Relaxed structures: MoPtNi4

One point defect at a time was put into MoPtNi4: Ni vacancy; Mo-on-Ni antisite; Pt vacancy. The perfect cell has 24 atoms. Its lattice was held, and the atoms relaxed.

A neutral Ni vacancy in MoPtNi4 (F-43m), 24-atom cell, relaxed in r2SCAN:
{"group": "R3m", "cell": {"a": 9.295, "c": 11.384}, "sites": [["Mo", "3a", 0, 0, 0.0025], ["Mo", "9b", 0.1691, 0.3381, 0.3326], ["Ni", "9b", 0.001, 0.5005, 0.3748], ["Ni", "9b", 0.0827, 0.1653, 0.5282], ["Ni", "9b", 0.1643, 0.0822, 0.2214], ["Ni", "18c", 0.0829, 0.4156, 0.5422], ["Pt", "3a", 0, 0, 0.7453], ["Pt", "9b", 0.0053, 0.5027, 0.7511]]}

A neutral Ni vacancy in MoPtNi4 (F-43m), 24-atom cell, relaxed in PBEsol:
{"group": "R3m", "cell": {"a": 9.265, "c": 11.348}, "sites": [["Mo", "3a", 0, 0, 0.0025], ["Mo", "9b", 0.1692, 0.3383, 0.3324], ["Ni", "9b", 0.0009, 0.5004, 0.3748], ["Ni", "9b", 0.0827, 0.1654, 0.5284], ["Ni", "9b", 0.1644, 0.0822, 0.2215], ["Ni", "18c", 0.0829, 0.4157, 0.5421], ["Pt", "3a", 0, 0, 0.7455], ["Pt", "9b", 0.0053, 0.5027, 0.7512]]}

A neutral Ni vacancy in MoPtNi4 (F-43m), 24-atom cell, relaxed in r2SCAN+rVV10:
{"group": "R3m", "cell": {"a": 9.266, "c": 11.348}, "sites": [["Mo", "3a", 0, 0, 0.0025], ["Mo", "9b", 0.169, 0.3379, 0.3326], ["Ni", "9b", 0.0009, 0.5004, 0.3749], ["Ni", "9b", 0.0826, 0.1653, 0.5282], ["Ni", "9b", 0.1643, 0.0822, 0.2214], ["Ni", "18c", 0.0829, 0.4156, 0.5421], ["Pt", "3a", 0, 0, 0.7453], ["Pt", "9b", 0.0052, 0.5026, 0.7511]]}

A neutral Mo-on-Ni antisite in MoPtNi4 (F-43m), 24-atom cell, relaxed in r2SCAN:
{"group": "R3m", "cell": {"a": 9.295, "c": 11.384}, "sites": [["Mo", "3a", 0, 0, 0.3747], ["Mo", "3a", 0, 0, 0.9981], ["Mo", "9b", 0.17, 0.3399, 0.3328], ["Ni", "9b", 0.0024, 0.5012, 0.3749], ["Ni", "9b", 0.0843, 0.1686, 0.5426], ["Ni", "9b", 0.168, 0.084, 0.205], ["Ni", "18c", 0.0836, 0.4167, 0.5426], ["Pt", "3a", 0, 0, 0.7529], ["Pt", "9b", 0.0048, 0.5024, 0.751]]}

A neutral Mo-on-Ni antisite in MoPtNi4 (F-43m), 24-atom cell, relaxed in PBEsol:
{"group": "R3m", "cell": {"a": 9.265, "c": 11.348}, "sites": [["Mo", "3a", 0, 0, 0.3746], ["Mo", "3a", 0, 0, 0.9982], ["Mo", "9b", 0.1703, 0.3407, 0.333], ["Ni", "9b", 0.0024, 0.5012, 0.3749], ["Ni", "9b", 0.0843, 0.1686, 0.5426], ["Ni", "9b", 0.1679, 0.0839, 0.2049], ["Ni", "18c", 0.0836, 0.4167, 0.5426], ["Pt", "3a", 0, 0, 0.7528], ["Pt", "9b", 0.0039, 0.502, 0.7509]]}

A neutral Mo-on-Ni antisite in MoPtNi4 (F-43m), 24-atom cell, relaxed in r2SCAN+rVV10:
{"group": "R3m", "cell": {"a": 9.266, "c": 11.348}, "sites": [["Mo", "3a", 0, 0, 0.3747], ["Mo", "3a", 0, 0, 0.9981], ["Mo", "9b", 0.1701, 0.3402, 0.3329], ["Ni", "9b", 0.0023, 0.5012, 0.3749], ["Ni", "9b", 0.0843, 0.1686, 0.5427], ["Ni", "9b", 0.168, 0.084, 0.205], ["Ni", "18c", 0.0836, 0.4167, 0.5425], ["Pt", "3a", 0, 0, 0.7529], ["Pt", "9b", 0.0047, 0.5023, 0.751]]}

A neutral Pt vacancy in MoPtNi4 (F-43m), 24-atom cell, relaxed in r2SCAN:
{"group": "P-43m", "cell": {"a": 6.572}, "sites": [["Mo", "4e", 0.2523, 0.2523, 0.7477], ["Ni", "4e", 0.3748, 0.3748, 0.3748], ["Ni", "12i", 0.1229, 0.1229, 0.3719], ["Pt", "3c", 0, 0.5, 0.5]]}

A neutral Pt vacancy in MoPtNi4 (F-43m), 24-atom cell, relaxed in PBEsol:
{"group": "P-43m", "cell": {"a": 6.552}, "sites": [["Mo", "4e", 0.2524, 0.2524, 0.7476], ["Ni", "4e", 0.3748, 0.3748, 0.3748], ["Ni", "12i", 0.1231, 0.1231, 0.3723], ["Pt", "3c", 0, 0.5, 0.5]]}

A neutral Pt vacancy in MoPtNi4 (F-43m), 24-atom cell, relaxed in r2SCAN+rVV10:
{"group": "P-43m", "cell": {"a": 6.552}, "sites": [["Mo", "4e", 0.2519, 0.2519, 0.7481], ["Ni", "4e", 0.3747, 0.3747, 0.3747], ["Ni", "12i", 0.1229, 0.1229, 0.3718], ["Pt", "3c", 0, 0.5, 0.5]]}
